Relaxed structures: NiAgCu6

Biaxial strain was applied to NiAgCu6 in the (010) plane. Positive strain is tensile. Indices refer to the conventional cell of the ordered crystal (Pmm2). The atoms and the rest of the lattice relaxed, so that the only stress is the imposed one.

NiAgCu6 (Pmm2), relaxed in r2SCAN:
{"group": "Pmm2", "cell": {"a": 2.616, "b": 8.406, "c": 4.398}, "sites": [["Ag", "1b", 0, 0.5, 0.3198], ["Cu", "1c", 0.5, 0, 0.8268], ["Cu", "1d", 0.5, 0.5, 0.8219], ["Cu", "2g", 0, 0.2435, 0.6771], ["Cu", "2h", 0.5, 0.2344, 0.1721], ["Ni", "1a", 0, 0, 0.3332]]}

NiAgCu6 (Pmm2), relaxed in HSE06:
{"group": "Pmm2", "cell": {"a": 2.637, "b": 8.527, "c": 4.474}, "sites": [["Ag", "1b", 0, 0.5, 0.3226], ["Cu", "1c", 0.5, 0, 0.828], ["Cu", "1d", 0.5, 0.5, 0.8248], ["Cu", "2g", 0, 0.2428, 0.6739], ["Cu", "2h", 0.5, 0.234, 0.1713], ["Ni", "1a", 0, 0, 0.3344]]}

NiAgCu6 (Pmm2), -1% biaxial strain in the (010) plane, relaxed in r2SCAN:
{"group": "Pmm2", "cell": {"a": 2.587, "b": 8.468, "c": 4.36}, "sites": [["Ag", "1b", 0, 0.5, 0.3199], ["Cu", "1c", 0.5, 0, 0.8276], ["Cu", "1d", 0.5, 0.5, 0.8219], ["Cu", "2g", 0, 0.2434, 0.6765], ["Cu", "2h", 0.5, 0.2345, 0.1722], ["Ni", "1a", 0, 0, 0.3332]]}

NiAgCu6 (Pmm2), -1% biaxial strain in the (010) plane, relaxed in PBEsol:
{"group": "Pmm2", "cell": {"a": 2.573, "b": 8.431, "c": 4.341}, "sites": [["Ag", "1b", 0, 0.5, 0.3214], ["Cu", "1c", 0.5, 0, 0.8283], ["Cu", "1d", 0.5, 0.5, 0.8232], ["Cu", "2g", 0, 0.2437, 0.6755], ["Cu", "2h", 0.5, 0.2355, 0.1715], ["Ni", "1a", 0, 0, 0.3331]]}

NiAgCu6 (Pmm2), -1% biaxial strain in the (010) plane, relaxed in HSE06:
{"group": "Pmm2", "cell": {"a": 2.612, "b": 8.581, "c": 4.429}, "sites": [["Ag", "1b", 0, 0.5, 0.321], ["Cu", "1c", 0.5, 0, 0.8288], ["Cu", "1d", 0.5, 0.5, 0.8229], ["Cu", "2g", 0, 0.2429, 0.6743], ["Cu", "2h", 0.5, 0.234, 0.1721], ["Ni", "1a", 0, 0, 0.3345]]}

NiAgCu6 (Pmm2), +1% biaxial strain in the (010) plane, relaxed in r2SCAN:
{"group": "Pmm2", "cell": {"a": 2.639, "b": 8.346, "c": 4.448}, "sites": [["Ag", "1b", 0, 0.5, 0.3209], ["Cu", "1c", 0.5, 0, 0.8264], ["Cu", "1d", 0.5, 0.5, 0.8233], ["Cu", "2g", 0, 0.2435, 0.6769], ["Cu", "2h", 0.5, 0.2344, 0.1708], ["Ni", "1a", 0, 0, 0.334]]}

NiAgCu6 (Pmm2), +1% biaxial strain in the (010) plane, relaxed in PBEsol:
{"group": "Pmm2", "cell": {"a": 2.625, "b": 8.311, "c": 4.428}, "sites": [["Ag", "1b", 0, 0.5, 0.3225], ["Cu", "1c", 0.5, 0, 0.8272], ["Cu", "1d", 0.5, 0.5, 0.8246], ["Cu", "2g", 0, 0.2437, 0.6758], ["Cu", "2h", 0.5, 0.2354, 0.1702], ["Ni", "1a", 0, 0, 0.3337]]}

NiAgCu6 (Pmm2), +1% biaxial strain in the (010) plane, relaxed in HSE06:
{"group": "Pmm2", "cell": {"a": 2.665, "b": 8.465, "c": 4.518}, "sites": [["Ag", "1b", 0, 0.5, 0.3237], ["Cu", "1c", 0.5, 0, 0.827], ["Cu", "1d", 0.5, 0.5, 0.8262], ["Cu", "2g", 0, 0.2428, 0.6738], ["Cu", "2h", 0.5, 0.2341, 0.1706], ["Ni", "1a", 0, 0, 0.3344]]}

NiAgCu6 (Pmm2), +2% biaxial strain in the (010) plane, relaxed in r2SCAN:
{"group": "Pmm2", "cell": {"a": 2.666, "b": 8.283, "c": 4.492}, "sites": [["Ag", "1b", 0, 0.5, 0.3215], ["Cu", "1c", 0.5, 0, 0.8256], ["Cu", "1d", 0.5, 0.5, 0.8242], ["Cu", "2g", 0, 0.2436, 0.6771], ["Cu", "2h", 0.5, 0.2342, 0.1699], ["Ni", "1a", 0, 0, 0.3347]]}

NiAgCu6 (Pmm2), +2% biaxial strain in the (010) plane, relaxed in PBEsol:
{"group": "Pmm2", "cell": {"a": 2.651, "b": 8.249, "c": 4.472}, "sites": [["Ag", "1b", 0, 0.5, 0.323], ["Cu", "1c", 0.5, 0, 0.8264], ["Cu", "1d", 0.5, 0.5, 0.8254], ["Cu", "2g", 0, 0.2438, 0.6761], ["Cu", "2h", 0.5, 0.2353, 0.1694], ["Ni", "1a", 0, 0, 0.3342]]}

NiAgCu6 (Pmm2), +2% biaxial strain in the (010) plane, relaxed in HSE06:
{"group": "Pmm2", "cell": {"a": 2.692, "b": 8.402, "c": 4.563}, "sites": [["Ag", "1b", 0, 0.5, 0.3247], ["Cu", "1c", 0.5, 0, 0.8262], ["Cu", "1d", 0.5, 0.5, 0.8274], ["Cu", "2g", 0, 0.2428, 0.6736], ["Cu", "2h", 0.5, 0.2341, 0.1698], ["Ni", "1a", 0, 0, 0.335]]}

NiAgCu6 (Pmm2), +2% biaxial strain in the (010) plane, other dimensions held, relaxed in r2SCAN:
{"group": "Pmm2", "cell": {"a": 2.666, "b": 8.406, "c": 4.492}, "sites": [["Ag", "1b", 0, 0.5, 0.3208], ["Cu", "1c", 0.5, 0, 0.8262], ["Cu", "1d", 0.5, 0.5, 0.8232], ["Cu", "2g", 0, 0.2432, 0.6769], ["Cu", "2h", 0.5, 0.2338, 0.1708], ["Ni", "1a", 0, 0, 0.3344]]}

NiAgCu6 (Pmm2), +2% biaxial strain in the (010) plane, other dimensions held, relaxed in PBEsol:
{"group": "Pmm2", "cell": {"a": 2.651, "b": 8.371, "c": 4.472}, "sites": [["Ag", "1b", 0, 0.5, 0.3225], ["Cu", "1c", 0.5, 0, 0.827], ["Cu", "1d", 0.5, 0.5, 0.8246], ["Cu", "2g", 0, 0.2435, 0.6758], ["Cu", "2h", 0.5, 0.235, 0.1702], ["Ni", "1a", 0, 0, 0.3339]]}

NiAgCu6 (Pmm2), +2% biaxial strain in the (010) plane, other dimensions held, relaxed in HSE06:
{"group": "Pmm2", "cell": {"a": 2.692, "b": 8.525, "c": 4.563}, "sites": [["Ag", "1b", 0, 0.5, 0.3236], ["Cu", "1c", 0.5, 0, 0.8268], ["Cu", "1d", 0.5, 0.5, 0.826], ["Cu", "2g", 0, 0.2424, 0.6736], ["Cu", "2h", 0.5, 0.2335, 0.1709], ["Ni", "1a", 0, 0, 0.3347]]}
